Relaxed structures: TlBr

One point defect at a time was put into TlBr: Br vacancy; Tl vacancy. The perfect cell has 24 atoms. Its lattice was held, and the atoms relaxed.

TlBr (Cmcm), relaxed in vdW-DF-cx (SIESTA):
{"group": "Cmcm", "cell": {"a": 4.227, "b": 12.173, "c": 5.135}, "sites": [["Br", "4c", 0, 0.3727, 0.25], ["Tl", "4c", 0, 0.1118, 0.25]]}

A neutral Br vacancy in TlBr (Cmcm), 24-atom cell, spin-polarized, relaxed in r2SCAN+rVV10 (VASP):
{"group": "Imm2", "cell": {"a": 9.958, "b": 12.94, "c": 12.243}, "sites": [["Br", "2b", 0, 0.5, 0.7351], ["Br", "4c", 0.243, 0, 0.5118], ["Br", "4d", 0, 0.1803, 0.7361], ["Br", "4d", 0, 0.3347, 0.2381], ["Br", "8e", 0.2469, 0.1675, 0.0057], ["Tl", "2a", 0, 0, 0.0385], ["Tl", "2b", 0, 0.5, 0.477], ["Tl", "4c", 0.2309, 0, 0.7735], ["Tl", "4d", 0, 0.1698, 0.484], ["Tl", "4d", 0, 0.3392, 0.9809], ["Tl", "8e", 0.2392, 0.159, 0.2592]]}

A neutral Br vacancy in TlBr (Cmcm), 24-atom cell, spin-polarized, relaxed in rev-vdW-DF2 (VASP):
{"group": "Imm2", "cell": {"a": 10.018, "b": 13.029, "c": 12.343}, "sites": [["Br", "2b", 0, 0.5, 0.7395], ["Br", "4c", 0.242, 0, 0.5074], ["Br", "4d", 0, 0.1795, 0.7392], ["Br", "4d", 0, 0.3349, 0.2417], ["Br", "8e", 0.2459, 0.1665, 0.0038], ["Tl", "2a", 0, 0, 0.0339], ["Tl", "2b", 0, 0.5, 0.4817], ["Tl", "4c", 0.2337, 0, 0.7688], ["Tl", "4d", 0, 0.1712, 0.4866], ["Tl", "4d", 0, 0.3392, 0.985], ["Tl", "8e", 0.2419, 0.1609, 0.2578]]}

A neutral Br vacancy in TlBr (Cmcm), 24-atom cell, spin-polarized, relaxed in vdW-DF-cx (SIESTA):
{"group": "Imm2", "cell": {"a": 10.271, "b": 12.68, "c": 12.173}, "sites": [["Br", "2b", 0, 0.5, 0.9966], ["Br", "4c", 0.242, 0, 0.7514], ["Br", "4d", 0, 0.1799, 0.9949], ["Br", "4d", 0, 0.3348, 0.4975], ["Br", "8e", 0.2459, 0.1667, 0.2486], ["Tl", "2a", 0, 0, 0.2811], ["Tl", "2b", 0, 0.5, 0.7331], ["Tl", "4c", 0.2343, 0, 0.0187], ["Tl", "4d", 0, 0.1721, 0.7381], ["Tl", "4d", 0, 0.3392, 0.2345], ["Tl", "8e", 0.2412, 0.1604, 0.5085]]}

A neutral Tl vacancy in TlBr (Cmcm), 24-atom cell, relaxed in r2SCAN+rVV10 (VASP) (doubtful: the result may have an error that comes from the set-up or the analysis):
{"group": "Imm2", "cell": {"a": 9.958, "b": 12.94, "c": 12.243}, "sites": [["Br", "2a", 0, 0, 0.2382], ["Br", "2b", 0, 0.5, 0.7457], ["Br", "4c", 0.2398, 0.5, 0.0109], ["Br", "4d", 0, 0.1717, 0.7405], ["Br", "4d", 0, 0.3355, 0.2444], ["Br", "8e", 0.2428, 0.3323, 0.5036], ["Tl", "2b", 0, 0.5, 0.4917], ["Tl", "4c", 0.2357, 0, 0.7769], ["Tl", "4d", 0, 0.1607, 0.4846], ["Tl", "4d", 0, 0.3238, 0.9896], ["Tl", "8e", 0.2437, 0.164, 0.2575]]}

A neutral Tl vacancy in TlBr (Cmcm), 24-atom cell, relaxed in rev-vdW-DF2 (VASP) (doubtful: the result may have an error that comes from the set-up or the analysis):
{"group": "Imm2", "cell": {"a": 10.018, "b": 13.029, "c": 12.343}, "sites": [["Br", "2a", 0, 0, 0.241], ["Br", "2b", 0, 0.5, 0.7493], ["Br", "4c", 0.24, 0.5, 0.0092], ["Br", "4d", 0, 0.173, 0.7424], ["Br", "4d", 0, 0.336, 0.247], ["Br", "8e", 0.2431, 0.3326, 0.5008], ["Tl", "2b", 0, 0.5, 0.4955], ["Tl", "4c", 0.2348, 0, 0.7753], ["Tl", "4d", 0, 0.161, 0.4868], ["Tl", "4d", 0, 0.3242, 0.9926], ["Tl", "8e", 0.2435, 0.1641, 0.2545]]}

A neutral Tl vacancy in TlBr (Cmcm), 24-atom cell, relaxed in vdW-DF-cx (SIESTA) (doubtful: the result may have an error that comes from the set-up or the analysis):
{"group": "Imm2", "cell": {"a": 10.271, "b": 12.68, "c": 12.173}, "sites": [["Br", "2a", 0, 0, 0.4908], ["Br", "2b", 0, 0.5, 0.0036], ["Br", "4c", 0.2404, 0.5, 0.254], ["Br", "4d", 0, 0.1748, 0.9958], ["Br", "4d", 0, 0.3372, 0.5016], ["Br", "8e", 0.2422, 0.3307, 0.7473], ["Tl", "2b", 0, 0.5, 0.7429], ["Tl", "4c", 0.2335, 0, 0.0258], ["Tl", "4d", 0, 0.1607, 0.7353], ["Tl", "4d", 0, 0.3241, 0.2417], ["Tl", "8e", 0.2442, 0.1643, 0.5071]]}
